Relaxed structures: NbRuCuAl

Biaxial strain was applied to NbRuCuAl in the (001) plane. Positive strain is tensile. Indices refer to the conventional cell of the ordered crystal (Pmmm). On the tetragonal axes of the simpler crystal in which Al and Nb aren't told apart, (001) is of the type {100}. The atoms and the rest of the lattice relaxed, so that the only stress is the imposed one.

NbRuCuAl (Pmmm), +0.8% biaxial strain in the (001) plane, relaxed in r2SCAN (VASP):
{"group": "Pmmm", "cell": {"a": 3.122, "b": 4.283, "c": 4.379}, "sites": [["Al", "1g", 0, 0.5, 0.5], ["Cu", "1d", 0.5, 0, 0.5], ["Nb", "1a", 0, 0, 0], ["Ru", "1f", 0.5, 0.5, 0]]}

NbRuCuAl (Pmmm), +0.8% biaxial strain in the (001) plane, relaxed in PBEsol (Quantum ESPRESSO) (doubtful):
{"group": "Pmmm", "cell": {"a": 3.104, "b": 4.255, "c": 4.358}, "sites": [["Al", "1g", 0, 0.5, 0.5], ["Cu", "1d", 0.5, 0, 0.5], ["Nb", "1a", 0, 0, 0], ["Ru", "1f", 0.5, 0.5, 0]]}

NbRuCuAl (Pmmm), +1.6% biaxial strain in the (001) plane, relaxed in r2SCAN (VASP):
{"group": "Pmmm", "cell": {"a": 3.147, "b": 4.317, "c": 4.355}, "sites": [["Al", "1g", 0, 0.5, 0.5], ["Cu", "1d", 0.5, 0, 0.5], ["Nb", "1a", 0, 0, 0], ["Ru", "1f", 0.5, 0.5, 0]]}

NbRuCuAl (Pmmm), +1.6% biaxial strain in the (001) plane, relaxed in PBEsol (Quantum ESPRESSO) (doubtful):
{"group": "Pmmm", "cell": {"a": 3.128, "b": 4.289, "c": 4.333}, "sites": [["Al", "1g", 0, 0.5, 0.5], ["Cu", "1d", 0.5, 0, 0.5], ["Nb", "1a", 0, 0, 0], ["Ru", "1f", 0.5, 0.5, 0]]}

NbRuCuAl (Pmmm), +2.4% biaxial strain in the (001) plane, relaxed in r2SCAN (VASP):
{"group": "Pmmm", "cell": {"a": 3.171, "b": 4.331, "c": 4.351}, "sites": [["Al", "1g", 0, 0.5, 0.5], ["Cu", "1f", 0.5, 0.5, 0], ["Nb", "1a", 0, 0, 0], ["Ru", "1d", 0.5, 0, 0.5]]}

NbRuCuAl (Pmmm), +2.4% biaxial strain in the (001) plane, relaxed in PBEsol (Quantum ESPRESSO) (doubtful):
{"group": "Pmmm", "cell": {"a": 3.153, "b": 4.312, "c": 4.323}, "sites": [["Al", "1g", 0, 0.5, 0.5], ["Cu", "1f", 0.5, 0.5, 0], ["Nb", "1a", 0, 0, 0], ["Ru", "1d", 0.5, 0, 0.5]]}

NbRuCuAl (Pmmm), +2.4% biaxial strain in the (001) plane, other dimensions held, relaxed in r2SCAN (VASP):
{"group": "Pmmm", "cell": {"a": 3.171, "b": 4.351, "c": 4.402}, "sites": [["Al", "1g", 0, 0.5, 0.5], ["Cu", "1d", 0.5, 0, 0.5], ["Nb", "1a", 0, 0, 0], ["Ru", "1f", 0.5, 0.5, 0]]}

NbRuCuAl (Pmmm), +2.4% biaxial strain in the (001) plane, other dimensions held, relaxed in PBEsol (Quantum ESPRESSO) (doubtful):
{"group": "Pmmm", "cell": {"a": 3.153, "b": 4.323, "c": 4.382}, "sites": [["Al", "1g", 0, 0.5, 0.5], ["Cu", "1d", 0.5, 0, 0.5], ["Nb", "1a", 0, 0, 0], ["Ru", "1f", 0.5, 0.5, 0]]}
